Relaxed structures: BaLaPd2

In BaLaPd2, every Ba atom was replaced by Mg or Sr. Each began in the structure of BaLaPd2, and the atoms and the lattice relaxed within its symmetry.

BaLaPd2 (P4/mmm), relaxed in PBEsol (our DFT code):
{"group": "P4/mmm", "cell": {"a": 3.709, "c": 7.469}, "sites": [["Ba", "1a", 0, 0, 0], ["La", "1b", 0, 0, 0.5], ["Pd", "2h", 0.5, 0.5, 0.2962]]}

BaLaPd2 (P4/mmm), relaxed in GAM (VASP):
{"group": "P4/mmm", "cell": {"a": 3.866, "c": 7.839}, "sites": [["Ba", "1a", 0, 0, 0], ["La", "1b", 0, 0, 0.5], ["Pd", "2h", 0.5, 0.5, 0.2913]]}

BaLaPd2 (P4/mmm), relaxed in r2SCAN+SOC (our DFT code):
{"group": "P4/mmm", "cell": {"a": 3.769, "c": 7.591}, "sites": [["Ba", "1a", 0, 0, 0], ["La", "1b", 0, 0, 0.5], ["Pd", "2h", 0.5, 0.5, 0.2977]]}

BaLaPd2 (P4/mmm), relaxed in WC (SIESTA):
{"group": "P4/mmm", "cell": {"a": 3.712, "c": 7.458}, "sites": [["Ba", "1a", 0, 0, 0], ["La", "1b", 0, 0, 0.5], ["Pd", "2h", 0.5, 0.5, 0.2945]]}

MgLaPd2 (P4/mmm), relaxed in PBEsol (our DFT code):
{"group": "P4/mmm", "cell": {"a": 3.411, "c": 6.742}, "sites": [["La", "1b", 0, 0, 0.5], ["Mg", "1a", 0, 0, 0], ["Pd", "2h", 0.5, 0.5, 0.2104]]}

MgLaPd2 (P4/mmm), relaxed in r2SCAN+SOC (our DFT code):
{"group": "P4/mmm", "cell": {"a": 3.45, "c": 6.8}, "sites": [["La", "1b", 0, 0, 0.5], ["Mg", "1a", 0, 0, 0], ["Pd", "2h", 0.5, 0.5, 0.2081]]}

MgLaPd2 (P4/mmm), relaxed in WC (SIESTA):
{"group": "P4/mmm", "cell": {"a": 3.421, "c": 6.741}, "sites": [["La", "1b", 0, 0, 0.5], ["Mg", "1a", 0, 0, 0], ["Pd", "2h", 0.5, 0.5, 0.2118]]}

SrLaPd2 (P4/mmm), relaxed in PBEsol (our DFT code):
{"group": "P4/mmm", "cell": {"a": 3.668, "c": 7.25}, "sites": [["La", "1b", 0, 0, 0.5], ["Pd", "2h", 0.5, 0.5, 0.2844], ["Sr", "1a", 0, 0, 0]]}

SrLaPd2 (P4/mmm), relaxed in GAM (VASP):
{"group": "P4/mmm", "cell": {"a": 3.799, "c": 7.621}, "sites": [["La", "1b", 0, 0, 0.5], ["Pd", "2h", 0.5, 0.5, 0.2743], ["Sr", "1a", 0, 0, 0]]}

SrLaPd2 (P4/mmm), relaxed in r2SCAN+SOC (our DFT code):
{"group": "P4/mmm", "cell": {"a": 3.715, "c": 7.36}, "sites": [["La", "1b", 0, 0, 0.5], ["Pd", "2h", 0.5, 0.5, 0.2842], ["Sr", "1a", 0, 0, 0]]}

SrLaPd2 (P4/mmm), relaxed in WC (SIESTA):
{"group": "P4/mmm", "cell": {"a": 3.668, "c": 7.222}, "sites": [["La", "1b", 0, 0, 0.5], ["Pd", "2h", 0.5, 0.5, 0.2813], ["Sr", "1a", 0, 0, 0]]}
